Trigonal K3YV2O8 from first principles

The starting structure is Materials Project mp-1105034.

Method
VASP relaxed the atoms and the lattice in PBE+U, with PBE PAW potentials (O, K_sv, V_pv, Y_sv), a 520 eV cutoff, Gaussian smearing of 0.05 eV, U = 3.25 eV on V d and 5×5×3 k-points along the computed cell's own vectors. r2SCAN was run once at that geometry, with no U, from the same starting spins. The spins are collinear and spin–orbit coupling is left out, so no moment has an orbital part. An atom's moment is the part within a sphere round it, so the atoms' moments needn't add up to the cell's.

Computing times, on virtual CPUs of a shared server
Method | k-points | Work | Runs | Total CPU time
PBE+U (VASP) | 5×5×3 | 1 cell of 14 atoms, relaxed | 5 | 2.9 h
r2SCAN (VASP) | 5×5×3 | 1 cell of 14 atoms, fixed geometry | 1 | 23 min
A total includes any relaxation, mostly from another method's geometry, and further runs for band edges, spin states, other properties or references, whose cells and meshes can differ.

The PBE+U formation energy is against the pure elements, each relaxed by the same method but with no U on V. It includes the fitted corrections of Wang et al. (2021) that the Materials Project uses: −0.687 eV for each O and −1.700 eV for each V. In a test on known compounds, such values lay typically 0.05 eV per atom from measured enthalpies, and over 0.18 in one case of ten. It doesn't show whether the crystal is stable against other compounds.

Results
Property | Method and value
Net spin moment of the 14-atom cell | PBE+U gives 0.00 μB, r2SCAN gives 0.01 μB
Formation energy | PBE+U gives −2.738 eV/atom
Volume | PBE+U gives 17.18 Å³ per atom

In PBE+U the state given has no atom with a moment of 0.1 μB or more, and a gap at the computed k-points. Its spins started with sizes of 3 μB on V. The crystal was first relaxed from a start with parallel spins, and two other patterns of signs were then tried at that geometry. Both ended with much the same moments as the first. An order that wasn't tried may lie lower. The relaxation kept the symmetry of the atoms and their starting spins. Any distortions of under 0.02 Å were then averaged out.

Structure
The crystal is trigonal, P-3m1 (No. 164), with a = 6.010 Å, c = 7.689 Å. These and the sites are of the conventional cell, and the computed one has 14 atoms.

Element | Site | Position | Spin moment in PBE+U (μB) | Spin moment in r2SCAN (μB)
O | 2d | 1/3, 2/3, 0.0260 | 0.00 | 0.00
O | 6i | 0.1741, 0.3483, 0.3247 | 0.00 | 0.00
K | 2d | 2/3, 1/3, 0.3098 | 0.00 | 0.00
K | 1a | 0, 0, 0 | 0.00 | 0.00
V | 2d | 1/3, 2/3, 0.2445 | 0.00 | 0.00
Y | 1b | 0, 0, 1/2 | 0.00 | 0.00

Experiment
The measured lattice constant a is 5.8889 Å at 293 K (Kimani et al., 2012), while PBE+U gives 6.010 Å. The measured lattice constant c is 7.6295 Å at 293 K (Kimani et al., 2012), while PBE+U gives 7.689 Å.